Relaxed structures: Ga4Al2P3Sb3

In Ga4Al2P3Sb3, one Ga atom in 12 (site 4 of 4) was replaced by Zn, In or Sn. All runs used one cell of 36 atoms, in which the atoms and the lattice relaxed.

Ga4Al2P3Sb3 (P3m1), relaxed in r2SCAN+D3(BJ):
{"group": "P3m1", "cell": {"a": 4.083, "c": 20.101}, "sites": [["Al", "1c", "2/3", "1/3", 0.3256], ["Al", "1c", "2/3", "1/3", 0.8417], ["Ga", "1a", 0, 0, 0.5083], ["Ga", "1a", 0, 0, 0.9932], ["Ga", "1b", "1/3", "2/3", 0.1746], ["Ga", "1b", "1/3", "2/3", 0.6591], ["P", "1a", 0, 0, 0.6247], ["P", "1b", "1/3", "2/3", 0.2919], ["P", "1c", "2/3", "1/3", 0.9589], ["Sb", "1a", 0, 0, 0.1244], ["Sb", "1b", "1/3", "2/3", 0.7901], ["Sb", "1c", "2/3", "1/3", 0.4576]]}

Zn substituting for Ga (site 4 of 4) in Ga4Al2P3Sb3 (P3m1), 1 in 12, spin-polarized, relaxed in r2SCAN:
{"group": "P31m", "cell": {"a": 7.058, "c": 20.346}, "sites": [["Al", "3c", 0, 0.3296, 0.1575], ["Al", "3c", 0, 0.3328, 0.674], ["Ga", "1a", 0, 0, 0.8247], ["Ga", "2b", "1/3", "2/3", 0.344], ["Ga", "2b", "1/3", "2/3", 0.8245], ["Ga", "3c", 0, 0.6639, 0.4891], ["Ga", "3c", 0, 0.6668, 0.0059], ["P", "1a", 0, 0, 0.7087], ["P", "2b", "1/3", "2/3", 0.7082], ["P", "3c", 0, 0.3338, 0.0409], ["P", "3c", 0, 0.6648, 0.3749], ["Sb", "1a", 0, 0, 0.2132], ["Sb", "2b", "1/3", "2/3", 0.2114], ["Sb", "3c", 0, 0.3313, 0.543], ["Sb", "3c", 0, 0.6666, 0.8755], ["Zn", "1a", 0, 0, 0.3448]]}

Zn substituting for Ga (site 4 of 4) in Ga4Al2P3Sb3 (P3m1), 1 in 12, spin-polarized, relaxed in PBEsol:
{"group": "P31m", "cell": {"a": 7.03, "c": 20.299}, "sites": [["Al", "3c", 0, 0.6672, 0.3262], ["Al", "3c", 0, 0.6711, 0.8426], ["Ga", "1a", 0, 0, 0.1756], ["Ga", "2b", "1/3", "2/3", 0.1759], ["Ga", "2b", "1/3", "2/3", 0.6561], ["Ga", "3c", 0, 0.3332, 0.9929], ["Ga", "3c", 0, 0.3364, 0.5114], ["P", "1a", 0, 0, 0.2915], ["P", "2b", "1/3", "2/3", 0.2921], ["P", "3c", 0, 0.3339, 0.6258], ["P", "3c", 0, 0.6663, 0.9593], ["Sb", "1a", 0, 0, 0.7856], ["Sb", "2b", "1/3", "2/3", 0.7884], ["Sb", "3c", 0, 0.3335, 0.1238], ["Sb", "3c", 0, 0.6689, 0.4572], ["Zn", "1a", 0, 0, 0.6548]]}

Zn substituting for Ga (site 4 of 4) in Ga4Al2P3Sb3 (P3m1), 1 in 12, spin-polarized, relaxed in r2SCAN+D3(BJ):
{"group": "P31m", "cell": {"a": 7.02, "c": 20.256}, "sites": [["Al", "3c", 0, 0.3295, 0.1574], ["Al", "3c", 0, 0.3328, 0.6741], ["Ga", "1a", 0, 0, 0.8247], ["Ga", "2b", "1/3", "2/3", 0.344], ["Ga", "2b", "1/3", "2/3", 0.8243], ["Ga", "3c", 0, 0.6638, 0.489], ["Ga", "3c", 0, 0.6668, 0.006], ["P", "1a", 0, 0, 0.7086], ["P", "2b", "1/3", "2/3", 0.7081], ["P", "3c", 0, 0.3338, 0.0408], ["P", "3c", 0, 0.665, 0.3747], ["Sb", "1a", 0, 0, 0.2136], ["Sb", "2b", "1/3", "2/3", 0.2116], ["Sb", "3c", 0, 0.3312, 0.5431], ["Sb", "3c", 0, 0.6665, 0.8756], ["Zn", "1a", 0, 0, 0.345]]}

In substituting for Ga (site 4 of 4) in Ga4Al2P3Sb3 (P3m1), 1 in 12, relaxed in r2SCAN:
{"group": "P31m", "cell": {"a": 7.137, "c": 20.254}, "sites": [["Al", "3c", 0, 0.662, 0.157], ["Al", "3c", 0, 0.6674, 0.6751], ["Ga", "1a", 0, 0, 0.8257], ["Ga", "2b", "1/3", "2/3", 0.3416], ["Ga", "2b", "1/3", "2/3", 0.8256], ["Ga", "3c", 0, 0.333, 0.0056], ["Ga", "3c", 0, 0.3367, 0.4938], ["In", "1a", 0, 0, 0.3395], ["P", "1a", 0, 0, 0.7088], ["P", "2b", "1/3", "2/3", 0.7084], ["P", "3c", 0, 0.3501, 0.3778], ["P", "3c", 0, 0.665, 0.0401], ["Sb", "1a", 0, 0, 0.202], ["Sb", "2b", "1/3", "2/3", 0.2101], ["Sb", "3c", 0, 0.3331, 0.8748], ["Sb", "3c", 0, 0.669, 0.5434]]}

In substituting for Ga (site 4 of 4) in Ga4Al2P3Sb3 (P3m1), 1 in 12, relaxed in PBEsol:
{"group": "P31m", "cell": {"a": 7.114, "c": 20.202}, "sites": [["Al", "3c", 0, 0.6615, 0.1564], ["Al", "3c", 0, 0.6673, 0.6754], ["Ga", "1a", 0, 0, 0.8256], ["Ga", "2b", "1/3", "2/3", 0.3417], ["Ga", "2b", "1/3", "2/3", 0.8255], ["Ga", "3c", 0, 0.3329, 0.0065], ["Ga", "3c", 0, 0.3366, 0.4934], ["In", "1a", 0, 0, 0.3395], ["P", "1a", 0, 0, 0.7087], ["P", "2b", "1/3", "2/3", 0.7083], ["P", "3c", 0, 0.3496, 0.3774], ["P", "3c", 0, 0.665, 0.0395], ["Sb", "1a", 0, 0, 0.202], ["Sb", "2b", "1/3", "2/3", 0.2104], ["Sb", "3c", 0, 0.3331, 0.8754], ["Sb", "3c", 0, 0.669, 0.5436]]}

In substituting for Ga (site 4 of 4) in Ga4Al2P3Sb3 (P3m1), 1 in 12, relaxed in r2SCAN+D3(BJ):
{"group": "P31m", "cell": {"a": 7.099, "c": 20.158}, "sites": [["Al", "3c", 0, 0.3326, 0.6751], ["Al", "3c", 0, 0.3382, 0.157], ["Ga", "1a", 0, 0, 0.8255], ["Ga", "2b", "1/3", "2/3", 0.3418], ["Ga", "2b", "1/3", "2/3", 0.8255], ["Ga", "3c", 0, 0.6634, 0.4939], ["Ga", "3c", 0, 0.667, 0.0054], ["In", "1a", 0, 0, 0.3397], ["P", "1a", 0, 0, 0.7087], ["P", "2b", "1/3", "2/3", 0.7083], ["P", "3c", 0, 0.335, 0.04], ["P", "3c", 0, 0.6499, 0.3778], ["Sb", "1a", 0, 0, 0.2021], ["Sb", "2b", "1/3", "2/3", 0.2104], ["Sb", "3c", 0, 0.3311, 0.5435], ["Sb", "3c", 0, 0.6669, 0.8747]]}

Sn substituting for Ga (site 4 of 4) in Ga4Al2P3Sb3 (P3m1), 1 in 12, relaxed in r2SCAN:
{"group": "P31m", "cell": {"a": 7.175, "c": 20.163}, "sites": [["Al", "3c", 0, 0.662, 0.8432], ["Al", "3c", 0, 0.6677, 0.3247], ["Ga", "1a", 0, 0, 0.1734], ["Ga", "2b", "1/3", "2/3", 0.1739], ["Ga", "2b", "1/3", "2/3", 0.6598], ["Ga", "3c", 0, 0.3333, 0.9934], ["Ga", "3c", 0, 0.3377, 0.506], ["P", "1a", 0, 0, 0.2911], ["P", "2b", "1/3", "2/3", 0.2919], ["P", "3c", 0, 0.3597, 0.6228], ["P", "3c", 0, 0.6661, 0.9603], ["Sb", "1a", 0, 0, 0.797], ["Sb", "2b", "1/3", "2/3", 0.791], ["Sb", "3c", 0, 0.3335, 0.1251], ["Sb", "3c", 0, 0.6697, 0.4573], ["Sn", "1a", 0, 0, 0.6565]]}

Sn substituting for Ga (site 4 of 4) in Ga4Al2P3Sb3 (P3m1), 1 in 12, relaxed in PBEsol:
{"group": "P31m", "cell": {"a": 7.151, "c": 20.1}, "sites": [["Al", "3c", 0, 0.3324, 0.3242], ["Al", "3c", 0, 0.3385, 0.8436], ["Ga", "1a", 0, 0, 0.1736], ["Ga", "2b", "1/3", "2/3", 0.1741], ["Ga", "2b", "1/3", "2/3", 0.6597], ["Ga", "3c", 0, 0.6628, 0.5058], ["Ga", "3c", 0, 0.6667, 0.9934], ["P", "1a", 0, 0, 0.2913], ["P", "2b", "1/3", "2/3", 0.2921], ["P", "3c", 0, 0.3338, 0.9609], ["P", "3c", 0, 0.6415, 0.6228], ["Sb", "1a", 0, 0, 0.7971], ["Sb", "2b", "1/3", "2/3", 0.7907], ["Sb", "3c", 0, 0.3304, 0.457], ["Sb", "3c", 0, 0.6665, 0.125], ["Sn", "1a", 0, 0, 0.6567]]}

Sn substituting for Ga (site 4 of 4) in Ga4Al2P3Sb3 (P3m1), 1 in 12, relaxed in r2SCAN+D3(BJ):
{"group": "P31m", "cell": {"a": 7.14, "c": 20.061}, "sites": [["Al", "3c", 0, 0.3323, 0.6754], ["Al", "3c", 0, 0.3379, 0.1567], ["Ga", "1a", 0, 0, 0.8265], ["Ga", "2b", "1/3", "2/3", 0.3401], ["Ga", "2b", "1/3", "2/3", 0.826], ["Ga", "3c", 0, 0.6624, 0.494], ["Ga", "3c", 0, 0.6667, 0.0067], ["P", "1a", 0, 0, 0.7088], ["P", "2b", "1/3", "2/3", 0.7079], ["P", "3c", 0, 0.3338, 0.0395], ["P", "3c", 0, 0.6402, 0.377], ["Sb", "1a", 0, 0, 0.2034], ["Sb", "2b", "1/3", "2/3", 0.209], ["Sb", "3c", 0, 0.3302, 0.5428], ["Sb", "3c", 0, 0.6665, 0.875], ["Sn", "1a", 0, 0, 0.3439]]}
